Relaxed structures: MgCu6Al

In MgCu6Al, a fraction x of the Mg atoms was replaced by Li. Every composition used one cell of 16 atoms with 2 of these sites, and the atoms and the lattice relaxed.

MgCu6Al (Amm2), relaxed in r2SCAN (VASP):
{"group": "Amm2", "cell": {"a": 4.25, "b": 5.201, "c": 9.016}, "sites": [["Al", "2b", 0.5, 0, 0.3334], ["Cu", "2a", 0, 0, 0.5011], ["Cu", "2b", 0.5, 0, 0.8278], ["Cu", "4d", 0, 0.2482, 0.7495], ["Cu", "4e", 0.5, 0.242, 0.586], ["Mg", "2a", 0, 0, 0.0001]]}

MgCu6Al (Amm2), relaxed in PBEsol (VASP):
{"group": "Amm2", "cell": {"a": 4.241, "b": 5.188, "c": 9.001}, "sites": [["Al", "2b", 0.5, 0, 0.3335], ["Cu", "2a", 0, 0, 0.5013], ["Cu", "2b", 0.5, 0, 0.8278], ["Cu", "4d", 0, 0.248, 0.7492], ["Cu", "4e", 0.5, 0.2417, 0.5862], ["Mg", "2a", 0, 0, 0.9999]]}

LiMgCu12Al2 (Imm2), relaxed in PBEsol (VASP):
{"group": "Imm2", "cell": {"a": 5.14, "b": 8.429, "c": 8.914}, "sites": [["Al", "4d", 0, 0.2491, 0.6665], ["Cu", "2a", 0, 0, 0.4964], ["Cu", "2b", 0, 0.5, 0.5001], ["Cu", "4c", 0.2458, 0, 0.247], ["Cu", "4c", 0.2494, 0, 0.7544], ["Cu", "4d", 0, 0.247, 0.1702], ["Cu", "8e", 0.2451, 0.2536, 0.4151], ["Li", "2a", 0, 0, 0.0002], ["Mg", "2b", 0, 0.5, 0.0002]]}

LiCu6Al (Amm2), relaxed in r2SCAN (VASP):
{"group": "Amm2", "cell": {"a": 4.194, "b": 5.117, "c": 8.845}, "sites": [["Al", "2b", 0.5, 0, 0.6668], ["Cu", "2a", 0, 0, 0.4983], ["Cu", "2b", 0.5, 0, 0.1684], ["Cu", "4d", 0, 0.2479, 0.2505], ["Cu", "4e", 0.5, 0.2478, 0.416], ["Li", "2a", 0, 0, 0]]}

LiCu6Al (Amm2), relaxed in PBEsol (VASP):
{"group": "Amm2", "cell": {"a": 4.182, "b": 5.102, "c": 8.816}, "sites": [["Al", "2b", 0.5, 0, 0.6669], ["Cu", "2a", 0, 0, 0.4984], ["Cu", "2b", 0.5, 0, 0.1682], ["Cu", "4d", 0, 0.2477, 0.2505], ["Cu", "4e", 0.5, 0.2479, 0.4161], ["Li", "2a", 0, 0, 0.9997]]}
